Crystal record: CdB2O3F2 (P31m)

CdB2O3F2 was derived from PbB2O3F2 (P31m) by replacing Pb by Cd.

VASP relaxed the cell in r2SCAN+rVV10, with PBE PAW potentials (B, O, F, Cd), a 520 eV cutoff, Gaussian smearing of 0.02 eV. That geometry also served for the hybrid HSE06 (VASP). A copy was also relaxed with rev-vdW-DF2 (VASP).

Computing times, on virtual CPUs of a shared AMD EPYC server
Method | k-points | One run
r2SCAN+rVV10 (VASP) | 7×7×6 | not given
rev-vdW-DF2 (VASP) | 7×7×6 | not given
SCAN (GPAW) | 7×7×6 | 3.6 min on 2 CPUs
SCAN+rVV10 (VASP) | 7×7×6 | not given
M05 (VASP) | 4×4×3 | not given
HSE06 (VASP) | 4×4×4 | not given
RPA@r2SCAN (VASP) | n/a | not given
HSE06+BSE (VASP) | 5×5×4 | not given
One run is the wall time to compute the 8-atom cell from scratch, at fixed geometry with those k-points, plus any analysis of its bands, orbitals and charges, which differs between methods. Semilocal runs correct the energies, forces and stresses of HSE06 (VASP) for a coarse k-mesh, and a single run's time leaves them out. The time of a method with +BSE in its name includes its semilocal bands and screening, but not the run whose gap it borrows. The RPA's time for a cell covers about twenty starts of its program, on the primitive cell and several k-meshes, which count as one run.

A machine-learned potential finds that this structure, once disturbed, distorts and gains at least 56 meV per atom. The HSE06 k-mesh is coarse, which can put its gap about 0.05 eV off.

The crystal is trigonal (P31m). Its primitive cell in POSCAR format:
CdB2O3F2
1.0
4.3836 0 0
-2.1918 3.7963 0
0 0 4.3607
B O F Cd
2 3 2 1
Direct
0.3333 0.6667 0.4499
0.6667 0.3333 0.4499
0.3731 0 0.3576
0 0.3731 0.3576
0.6269 0.6269 0.3576
0.3333 0.6667 0.7957
0.6667 0.3333 0.7957
0 0 0.9894

Cd has 3 O at 2.29 Å; B has 1 F at 1.51 and 3 O at 1.44 Å.

Property | r2SCAN+rVV10 | HSE06 | rev-vdW-DF2
Band gap (eV) | 3.53 | 4.84 | 2.76
Formation energy (eV/atom) | −2.540 | n/a | −2.395
Volume per atom (Å³) | 9.07 | n/a | 9.40
Harmonic-mean electron mass (m_e) | 0.542 | 0.552 | 0.541
Harmonic-mean hole mass (m_e) | 1.74 | 1.61 | 1.88

In r2SCAN+rVV10 the gap is indirect; the valence edge is mainly O p; the conduction edge is mainly Cd s. M05 typically makes a semiconductor's gap 0.8 eV too wide. The hybrid M05 in the program VASP disagrees on the band gap, giving 6.20 eV. Excitons were added by the Bethe-Salpeter equation (HSE06+BSE, in VASP), on PBEsol bands moved rigidly to the gap of HSE06. The equation's k-mesh and limited bands can put its refractive index 5% off, or 10% near the absorption edge. HSE06's gap is often 1 to 3 eV too narrow in a wide-gap crystal, and about 1 eV in a thin film, which puts the excitons too low by as much, and an index up to 15% too high. In HSE06+BSE, the mean refractive index at 589 nm is 1.81.

The RPA's numerical error is about 5 meV per atom in a crystal with a clear gap and 15 in one without, or at times three times that, so it doesn't resolve smaller differences. In RPA@r2SCAN (VASP), at the r2SCAN+rVV10 geometry, this crystal's formation energy from the elements is −2.463 eV/atom.